Crystal record: BiAlPAs (Cc)

BiAlPAs was derived from InAlPAs (Cc; itself made from InAs by substitution) by replacing In by Bi.

Method
We optimised the atoms and lattice with plane-wave PBEsol in VASP, keeping the symmetry. For comparison we relaxed it with the machine-learned potential PET-OMat-S.

Computing times, on virtual CPUs of a shared server
Method | k-points | One run
PBEsol (VASP) | 5×5×4 | 2.1 min on 1 CPU
PET-OMat-S | n/a | under 1 s on 1 CPU
One run is the wall time to compute the 8-atom cell from scratch, at fixed geometry with those k-points, plus any analysis of its bands, orbitals and charges, which differs between methods.

The cell's proportions changed by 50% as it relaxed. Spin-orbit coupling is left out of the properties listed below, though the crystal holds Bi. The formation energy's elemental references include orthorhombic P.

Structure
The crystal is monoclinic, Cc (No. 9), with a = 8.004 Å, b = 10.144 Å, c = 6.214 Å, β = 129.9°. Its sites are Al 4a (0.487, 0.1168, 0.734); P 4a (0.408, 0.0994, 0.039); As 4a (0.384, 0.6526, 0.047); Bi 4a (0.471, 0.3732, 0.180). Al has 2 As at 2.47 to 2.51 and 2 P at 2.36 to 2.39 Å; Bi has 2 As at 2.80 to 2.91 and 2 P at 2.69 to 2.86 Å.

Properties
Band gap (eV): PBEsol gives 0.06
Formation energy (eV/atom): PBEsol gives −0.092, PET-OMat-S gives −0.117
Volume per atom (Å³): PBEsol gives 24.18, PET-OMat-S gives 25.75
Bulk modulus (GPa): PET-OMat-S gives 43

Stability
At 0 K, PET-OMat-S finds no imaginary vibration in a supercell of 64 atoms.